Relaxed structures: Rb2CaZn2S4

One point defect at a time was put into Rb2CaZn2S4: S vacancy (3-fold site); Rb interstitial. The perfect cell has 36 atoms. Its lattice was held, and the atoms relaxed.

Rb2CaZn2S4 (C2/m), relaxed in r2SCAN:
{"group": "C2/m", "cell": {"a": 15.34, "b": 3.997, "c": 7.809, "beta": 109.33}, "sites": [["Ca", "2a", 0, 0, 0], ["Rb", "4i", 0.1264, 0, 0.5418], ["S", "4i", 0.0261, 0.5, 0.7711], ["S", "4i", 0.2059, 0, 0.1593], ["Zn", "4i", 0.1714, 0.5, 0.9745]]}

Rb2CaZn2S4 (C2/m), relaxed in r2SCAN+D3(BJ):
{"group": "C2/m", "cell": {"a": 15.196, "b": 3.968, "c": 7.731, "beta": 109.19}, "sites": [["Ca", "2a", 0, 0, 0], ["Rb", "4i", 0.1271, 0, 0.5407], ["S", "4i", 0.0256, 0.5, 0.7689], ["S", "4i", 0.2058, 0, 0.1618], ["Zn", "4i", 0.1712, 0.5, 0.9748]]}

A neutral S vacancy (3-fold site) in Rb2CaZn2S4 (C2/m), 36-atom cell, relaxed in r2SCAN:
35
Lattice="5.0999 1.9986 7.3591 -7.6702 5.9957 0.0145 -2.5703 -7.9943 7.3736" pbc="T T T"
Zn -2.705 2.034 0.167
S -0.986 1.983 1.682
Rb -3.127 0 3.373
Rb -3.103 3.945 3.43
Rb -7.113 1.984 4.024
Rb 0.502 0.008 4.062
S -1.557 -2.014 5.703
S -9.194 -0.041 5.744
S -1.574 2.004 5.715
S -5.237 -4.065 6.104
S -5.249 0.056 6.12
S 2.337 1.979 6.197
S -5.299 4.019 6.216
Zn -7.416 -3.777 7.161
Zn 0.144 -2.04 7.2
Zn -7.418 -0.169 7.154
Zn 0.118 2.019 7.224
Ca 4.99 2.005 7.303
Ca -2.599 -3.997 7.367
Ca -2.635 -0.039 7.362
Ca -2.516 4.027 7.4
Zn -5.245 1.987 7.538
Zn -5.623 -2.005 7.641
Zn 2.4 -0.012 7.577
S 0.205 -4.081 8.525
S 0.206 4.08 8.531
S 0.179 -0.014 8.558
S -3.763 -2.014 9.011
S 4.133 0.025 9.059
S -3.543 2.003 9.053
Rb 2.008 -2.012 10.734
Rb -5.66 0.053 10.777
Rb -1.992 -0.012 11.325
Rb -2.035 -3.971 11.363
S -4.093 -1.95 13.101

A neutral S vacancy (3-fold site) in Rb2CaZn2S4 (C2/m), 36-atom cell, relaxed in PBEsol:
35
Lattice="5.0474 1.9776 7.2746 -7.5809 5.9327 0.0071 -2.5334 -7.9103 7.2817" pbc="T T T"
Zn -2.671 2.02 0.162
S -0.966 1.967 1.681
Rb -3.081 0.002 3.319
Rb -3.068 3.907 3.37
Rb 0.517 0.013 4.02
Rb -7.029 1.955 3.984
S -1.537 -1.992 5.61
S -9.092 -0.041 5.645
S -1.559 1.984 5.624
S -5.164 -4.003 6.016
S -5.173 0.038 6.027
S 2.32 1.967 6.111
S -5.223 3.973 6.12
Zn -7.342 -3.726 7.083
Zn 0.149 -2.021 7.115
Zn -7.341 -0.196 7.077
Zn 0.117 2.003 7.142
Ca 4.938 1.987 7.223
Ca -2.553 -3.955 7.276
Ca -2.589 -0.039 7.27
Ca -2.487 3.985 7.306
Zn -5.177 1.956 7.439
Zn -5.515 -1.985 7.511
Zn 2.382 -0.009 7.487
S 0.202 -4.049 8.433
S 0.201 4.052 8.441
S 0.178 -0.012 8.471
S -3.695 -1.993 8.918
S 4.101 0.025 8.974
S -3.487 1.979 8.957
Rb 1.995 -1.994 10.595
Rb -5.594 0.042 10.63
Rb -2.006 -3.921 11.24
Rb -1.969 -0.011 11.195
S -4.048 -1.929 12.918

A neutral S vacancy (3-fold site) in Rb2CaZn2S4 (C2/m), 36-atom cell, relaxed in r2SCAN+D3(BJ):
35
Lattice="5.0611 1.9839 7.2986 -7.598 5.9518 0.0048 -2.5369 -7.9357 7.3034" pbc="T T T"
Zn -2.679 2.024 0.163
S -0.973 1.97 1.682
Rb -3.108 0.001 3.345
Rb -3.079 3.925 3.4
Rb 0.509 0.007 4.003
Rb -7.025 1.968 3.971
S -1.536 -2 5.63
S -1.555 1.989 5.643
S -9.103 -0.039 5.663
S -5.177 -4.019 6.036
S -5.187 0.041 6.049
S 2.327 1.97 6.125
S -5.234 3.985 6.134
Zn -7.353 -3.73 7.104
Zn 0.149 -2.029 7.135
Zn -7.353 -0.198 7.098
Zn 0.122 2.008 7.16
Ca 4.958 1.992 7.246
Ca -2.557 -3.968 7.299
Ca -2.591 -0.039 7.293
Ca -2.489 3.997 7.326
Zn 2.387 -0.01 7.506
Zn -5.187 1.965 7.462
Zn -5.539 -1.99 7.555
S 0.202 -4.057 8.466
S 0.179 -0.014 8.496
S 0.203 4.059 8.473
S -3.703 -1.999 8.944
S 4.105 0.024 8.996
S -3.496 1.987 8.981
Rb 1.994 -1.999 10.646
Rb -5.606 0.049 10.677
Rb -1.986 -3.94 11.248
Rb -1.949 -0.013 11.214
S -4.042 -1.937 12.96

A neutral Rb interstitial in Rb2CaZn2S4 (C2/m), 36-atom cell, relaxed in r2SCAN:
37
Lattice="5.0999 1.9986 7.3591 -7.6702 5.9957 0.0145 -2.5703 -7.9943 7.3736" pbc="T T T"
Ca -0.042 0.017 0.018
Zn -2.716 2.005 0.167
S -1.019 2.003 1.725
Rb -3.195 0.005 3.336
Rb -3.206 3.987 3.356
Rb -7.127 1.936 3.982
Rb 0.252 -0.43 4.132
S -1.54 2.007 5.613
S -1.678 -2.077 5.718
S -9.226 -0.008 5.698
S -5.318 -4.016 6.192
S -5.27 0.008 6.165
S 2.376 2.008 6.216
S -5.33 4.002 6.159
Zn -7.476 0 7.145
Zn 0.087 -2.003 7.199
Zn 0.117 2 7.184
Ca -2.55 0.013 7.34
Ca -2.573 4.002 7.34
Ca -2.598 -4.035 7.366
Zn -5.207 -2 7.483
Zn 2.394 -0.021 7.499
Zn -5.209 2.016 7.482
S 0.234 -3.97 8.484
S -7.437 -2.024 8.503
S 0.159 -0.002 8.506
S 0.155 3.992 8.526
S -3.525 -1.996 9.032
S 4.081 -0.028 9.035
S -3.505 2.017 9.013
Rb -0.782 -5.999 10.466
Rb 1.976 -2.013 10.715
Rb -5.262 0.031 10.753
Rb -1.845 0.073 11.352
Rb -2.3 -3.575 11.518
S -4.22 -1.921 13.107
Zn -2.469 -2.001 14.595

A neutral Rb interstitial in Rb2CaZn2S4 (C2/m), 36-atom cell, relaxed in PBEsol:
37
Lattice="5.0474 1.9776 7.2746 -7.5809 5.9327 0.0071 -2.5334 -7.9103 7.2817" pbc="T T T"
Ca -0.04 0.019 0.024
Zn -2.685 1.984 0.164
S -1.005 1.983 1.728
Rb -3.155 0.004 3.281
Rb -3.166 3.95 3.303
Rb -7.045 1.917 3.938
Rb 0.247 -0.417 4.099
S -1.527 1.986 5.525
S -1.673 -2.06 5.629
S -9.121 -0.01 5.602
S -5.243 -3.974 6.095
S -5.19 0.009 6.066
S 2.362 1.986 6.128
S -5.26 3.962 6.062
Zn -7.38 -0.001 7.049
Zn 0.086 -1.981 7.105
Zn 0.12 1.979 7.096
Ca -2.51 0.014 7.25
Ca -2.536 3.962 7.247
Ca -2.558 -3.997 7.28
Zn -5.128 -1.978 7.386
Zn 2.375 -0.02 7.414
Zn -5.133 1.995 7.385
S 0.239 -3.928 8.392
S -7.341 -2.003 8.403
S 0.159 -0.003 8.42
S 0.151 3.951 8.44
S -3.459 -1.976 8.939
S 4.052 -0.028 8.95
S -3.442 1.998 8.92
Rb -0.766 -5.937 10.329
Rb 1.965 -1.995 10.576
Rb -5.189 0.031 10.607
Rb -1.815 0.07 11.226
Rb -2.265 -3.545 11.392
S -4.174 -1.896 12.925
Zn -2.429 -1.981 14.408

A neutral Rb interstitial in Rb2CaZn2S4 (C2/m), 36-atom cell, relaxed in r2SCAN+D3(BJ):
37
Lattice="5.0611 1.9839 7.2986 -7.598 5.9518 0.0048 -2.5369 -7.9357 7.3034" pbc="T T T"
Ca -0.036 0.018 0.027
Zn -2.69 1.993 0.166
S -1.011 1.991 1.729
Rb -3.167 0 3.311
Rb -3.174 3.962 3.332
Rb -7.044 1.919 3.93
Rb 0.273 -0.448 4.075
S -1.502 1.991 5.536
S -1.665 -2.065 5.648
S -9.136 -0.007 5.623
S -5.253 -3.986 6.113
S -5.207 0.012 6.085
S -5.268 3.971 6.078
S 2.379 1.994 6.157
Zn 0.088 -1.986 7.131
Zn -7.4 0.001 7.077
Zn 0.13 1.985 7.121
Ca -2.563 -4.007 7.302
Ca -2.514 0.018 7.263
Ca -2.536 3.968 7.262
Zn -5.148 -1.982 7.402
Zn 2.383 -0.025 7.433
Zn -5.151 2.003 7.408
S 0.234 -3.935 8.425
S -7.364 -2.015 8.432
S 0.162 -0.003 8.447
S 0.154 3.962 8.469
S -3.456 2.002 8.94
S -3.48 -1.973 8.954
S 4.057 -0.038 8.969
Rb -0.771 -5.957 10.39
Rb 1.958 -2.001 10.63
Rb -5.221 0.034 10.653
Rb -1.818 0.075 11.238
Rb -2.242 -3.527 11.389
S -4.171 -1.905 12.967
Zn -2.43 -1.99 14.457
